Relaxed structures: TaW3Mo2

In TaW3Mo2, a fraction x of the W atoms was replaced by Ti. Every composition used one cell of 12 atoms with 6 of these sites, and the atoms and the lattice relaxed.

TaW3Mo2 (P4/mmm), relaxed in r2SCAN (our DFT code):
{"group": "P4/mmm", "cell": {"a": 3.181, "c": 9.557}, "sites": [["Mo", "2h", 0.5, 0.5, 0.1716], ["Ta", "1a", 0, 0, 0], ["W", "1d", 0.5, 0.5, 0.5], ["W", "2g", 0, 0, 0.3339]]}

TaW3Mo2 (P4/mmm), relaxed in PBEsol (our DFT code):
{"group": "P4/mmm", "cell": {"a": 3.163, "c": 9.499}, "sites": [["Mo", "2h", 0.5, 0.5, 0.171], ["Ta", "1a", 0, 0, 0], ["W", "1d", 0.5, 0.5, 0.5], ["W", "2g", 0, 0, 0.3337]]}

TaW3Mo2 (P4/mmm), relaxed in vdW-DF3-opt1 (Quantum ESPRESSO):
{"group": "P4/mmm", "cell": {"a": 3.169, "c": 9.519}, "sites": [["Mo", "2h", 0.5, 0.5, 0.1707], ["Ta", "1a", 0, 0, 0], ["W", "1d", 0.5, 0.5, 0.5], ["W", "2g", 0, 0, 0.3336]]}

TaW3Mo2 (P4/mmm), relaxed in r2SCAN+SOC (our DFT code):
{"group": "P4/mmm", "cell": {"a": 3.181, "c": 9.558}, "sites": [["Mo", "2h", 0.5, 0.5, 0.1715], ["Ta", "1a", 0, 0, 0], ["W", "1d", 0.5, 0.5, 0.5], ["W", "2g", 0, 0, 0.3338]]}

TaW3Mo2 (P4/mmm), relaxed in HSE06 (our DFT code):
{"group": "P4/mmm", "cell": {"a": 3.172, "c": 9.538}, "sites": [["Mo", "2h", 0.5, 0.5, 0.1721], ["Ta", "1a", 0, 0, 0], ["W", "1d", 0.5, 0.5, 0.5], ["W", "2g", 0, 0, 0.3335]]}

TaW3Mo2 (P4/mmm), relaxed in optB88-vdW (CP2K):
{"group": "P4/mmm", "cell": {"a": 3.195, "c": 9.604}, "sites": [["Mo", "2h", 0.5, 0.5, 0.1711], ["Ta", "1a", 0, 0, 0], ["W", "1d", 0.5, 0.5, 0.5], ["W", "2g", 0, 0, 0.3342]]}

TaTiW2Mo2 (I4/mmm), relaxed in PBEsol (our DFT code):
{"group": "I4/mmm", "cell": {"a": 4.46, "c": 18.947}, "sites": [["Mo", "8g", 0, 0.5, 0.0851], ["Ta", "2a", 0, 0, 0], ["Ta", "2b", 0, 0, 0.5], ["Ti", "4e", 0, 0, 0.1658], ["W", "4d", 0, 0.5, 0.25], ["W", "4e", 0, 0, 0.332]]}

TaTiW2Mo2 (I4/mmm), relaxed in HSE06 (our DFT code):
{"group": "I4/mmm", "cell": {"a": 4.483, "c": 18.965}, "sites": [["Mo", "8g", 0, 0.5, 0.0853], ["Ta", "2a", 0, 0, 0], ["Ta", "2b", 0, 0, 0.5], ["Ti", "4e", 0, 0, 0.1653], ["W", "4d", 0, 0.5, 0.25], ["W", "4e", 0, 0, 0.332]]}

TaTi2WMo2 (P4/mmm), relaxed in r2SCAN (our DFT code):
{"group": "P4/mmm", "cell": {"a": 3.19, "c": 9.48}, "sites": [["Mo", "2h", 0.5, 0.5, 0.1694], ["Ta", "1a", 0, 0, 0], ["Ti", "2g", 0, 0, 0.3344], ["W", "1d", 0.5, 0.5, 0.5]]}

TaTi2WMo2 (P4/mmm), relaxed in PBEsol (our DFT code):
{"group": "P4/mmm", "cell": {"a": 3.162, "c": 9.43}, "sites": [["Mo", "2h", 0.5, 0.5, 0.1697], ["Ta", "1a", 0, 0, 0], ["Ti", "2g", 0, 0, 0.3342], ["W", "1d", 0.5, 0.5, 0.5]]}

TaTi2WMo2 (P4/mmm), relaxed in vdW-DF3-opt1 (Quantum ESPRESSO):
{"group": "P4/mmm", "cell": {"a": 3.166, "c": 9.444}, "sites": [["Mo", "2h", 0.5, 0.5, 0.1699], ["Ta", "1a", 0, 0, 0], ["Ti", "2g", 0, 0, 0.3343], ["W", "1d", 0.5, 0.5, 0.5]]}

TaTi2WMo2 (P4/mmm), relaxed in r2SCAN+SOC (our DFT code):
{"group": "P4/mmm", "cell": {"a": 3.189, "c": 9.479}, "sites": [["Mo", "2h", 0.5, 0.5, 0.1694], ["Ta", "1a", 0, 0, 0], ["Ti", "2g", 0, 0, 0.3343], ["W", "1d", 0.5, 0.5, 0.5]]}

TaTi2WMo2 (P4/mmm), relaxed in HSE06 (our DFT code):
{"group": "P4/mmm", "cell": {"a": 3.187, "c": 9.426}, "sites": [["Mo", "2h", 0.5, 0.5, 0.1703], ["Ta", "1a", 0, 0, 0], ["Ti", "2g", 0, 0, 0.3338], ["W", "1d", 0.5, 0.5, 0.5]]}

TaTi2WMo2 (P4/mmm), relaxed in optB88-vdW (CP2K):
{"group": "P4/mmm", "cell": {"a": 3.198, "c": 9.529}, "sites": [["Mo", "2h", 0.5, 0.5, 0.1702], ["Ta", "1a", 0, 0, 0], ["Ti", "2g", 0, 0, 0.3345], ["W", "1d", 0.5, 0.5, 0.5]]}

Ta2Ti5WMo4 (I4/mmm), relaxed in PBEsol (our DFT code):
{"group": "I4/mmm", "cell": {"a": 4.475, "c": 19.037}, "sites": [["Mo", "4e", 0, 0, 0.1657], ["Mo", "4e", 0, 0, 0.3354], ["Ta", "4d", 0, 0.5, 0.25], ["Ti", "2b", 0, 0, 0.5], ["Ti", "8g", 0, 0.5, 0.0863], ["W", "2a", 0, 0, 0]]}

Ta2Ti5WMo4 (I4/mmm), relaxed in HSE06 (our DFT code):
{"group": "I4/mmm", "cell": {"a": 4.506, "c": 19.106}, "sites": [["Mo", "4e", 0, 0, 0.1663], ["Mo", "4e", 0, 0, 0.3356], ["Ta", "4d", 0, 0.5, 0.25], ["Ti", "2b", 0, 0, 0.5], ["Ti", "8g", 0, 0.5, 0.0872], ["W", "2a", 0, 0, 0]]}

TaTi3Mo2 (P4/mmm), relaxed in r2SCAN (our DFT code):
{"group": "P4/mmm", "cell": {"a": 3.197, "c": 9.765}, "sites": [["Mo", "2h", 0.5, 0.5, 0.167], ["Ta", "1a", 0, 0, 0], ["Ti", "1d", 0.5, 0.5, 0.5], ["Ti", "2g", 0, 0, 0.3161]]}

TaTi3Mo2 (P4/mmm), relaxed in PBEsol (our DFT code):
{"group": "P4/mmm", "cell": {"a": 3.167, "c": 9.683}, "sites": [["Mo", "2h", 0.5, 0.5, 0.1679], ["Ta", "1a", 0, 0, 0], ["Ti", "1d", 0.5, 0.5, 0.5], ["Ti", "2g", 0, 0, 0.3178]]}

TaTi3Mo2 (P4/mmm), relaxed in r2SCAN+SOC (our DFT code):
{"group": "P4/mmm", "cell": {"a": 3.197, "c": 9.761}, "sites": [["Mo", "2h", 0.5, 0.5, 0.1671], ["Ta", "1a", 0, 0, 0], ["Ti", "1d", 0.5, 0.5, 0.5], ["Ti", "2g", 0, 0, 0.3161]]}

TaTi3Mo2 (P4/mmm), relaxed in HSE06 (our DFT code):
{"group": "P4/mmm", "cell": {"a": 3.189, "c": 9.76}, "sites": [["Mo", "2h", 0.5, 0.5, 0.167], ["Ta", "1a", 0, 0, 0], ["Ti", "1d", 0.5, 0.5, 0.5], ["Ti", "2g", 0, 0, 0.3139]]}
